Relaxed structures: AgAl

One point defect at a time was put into strained AgAl: Al vacancy; Ag vacancy; Al interstitial. The perfect cell has 36 atoms. Its lattice was held, and the atoms relaxed.

AgAl (P-6m2), under +0.8% of biaxial strain in the (0001) plane, relaxed in PBEsol (VASP):
{"group": "P-6m2", "cell": {"a": 2.955, "c": 4.326}, "sites": [["Ag", "1d", "1/3", "2/3", 0.5], ["Al", "1a", 0, 0, 0]]}

A neutral Al vacancy in AgAl (P-6m2), under +0.8% of biaxial strain in the (0001) plane, 36-atom cell, relaxed in PBEsol (VASP):
{"group": "P-6m2", "cell": {"a": 8.866, "c": 8.652}, "sites": [["Ag", "6n", 0.1104, 0.5552, 0.2499], ["Ag", "6n", 0.1105, 0.221, 0.2499], ["Ag", "6n", 0.4427, 0.2213, 0.2479], ["Al", "1b", 0, 0, 0.5], ["Al", "1c", "1/3", "2/3", 0], ["Al", "1d", "1/3", "2/3", 0.5], ["Al", "1e", "2/3", "1/3", 0], ["Al", "1f", "2/3", "1/3", 0.5], ["Al", "6l", 0.0034, 0.3283, 0], ["Al", "6m", 0.0007, 0.3333, 0.5]]}

A neutral Ag vacancy in AgAl (P-6m2), under +0.8% of biaxial strain in the (0001) plane, 36-atom cell, relaxed in PBEsol (VASP):
{"group": "P-6m2", "cell": {"a": 8.866, "c": 8.652}, "sites": [["Ag", "1a", 0, 0, 0], ["Ag", "1b", 0, 0, 0.5], ["Ag", "1d", "1/3", "2/3", 0.5], ["Ag", "1e", "2/3", "1/3", 0], ["Ag", "1f", "2/3", "1/3", 0.5], ["Ag", "6l", 0.0028, 0.3357, 0], ["Ag", "6m", 0.0025, 0.3345, 0.5], ["Al", "6n", 0.2238, 0.1119, 0.2503], ["Al", "6n", 0.226, 0.452, 0.2422], ["Al", "6n", 0.5538, 0.1076, 0.2491]]}

A neutral Al interstitial in AgAl (P-6m2), under +0.8% of biaxial strain in the (0001) plane, 36-atom cell, relaxed in PBEsol (VASP):
37
Lattice="0 0 -8.6516 -8.8659 0 0 4.433 7.6781 0" pbc="T T T"
Al -5.881 0.073 -8.616
Al -2.963 5.126 -8.616
Al -0.057 0.079 -8.487
Al -4.598 2.701 -8.518
Al 1.306 2.578 -8.147
Al 2.893 5.327 -8.147
Ag -1.328 4.047 -6.786
Ag 0.304 6.874 -6.786
Ag -2.893 1.716 -6.507
Ag -2.646 6.693 -6.501
Ag -5.822 1.668 -6.379
Ag -4.316 4.278 -6.379
Ag 0.123 1.552 -6.153
Ag 3.19 6.865 -6.153
Ag 1.442 4.332 -6.094
Al -0.681 5.558 -4.839
Al -4.199 2.47 -4.32
Al -1.297 2.862 -4.346
Al 1.346 7.439 -4.346
Al -6.182 0.095 -4.177
Al -7.158 2.475 -4.198
Al -5.683 5.031 -4.198
Al -3.133 5.375 -4.177
Al -0.267 0.201 -3.895
Ag 0.898 4.647 -3.254
Ag -2.499 1.489 -2.45
Ag -5.548 1.623 -2.132
Ag -4.139 4.062 -2.132
Ag -1.527 4.405 -2.139
Ag -0.105 6.867 -2.139
Ag 0.302 2.049 -1.928
Ag 2.849 6.462 -1.928
Ag -3.116 6.964 -1.944
Al -6.576 3.843 -1.457
Al -2.96 0.199 -0.148
Al -1.612 2.533 -0.148
Al 0.128 5.091 -0.142
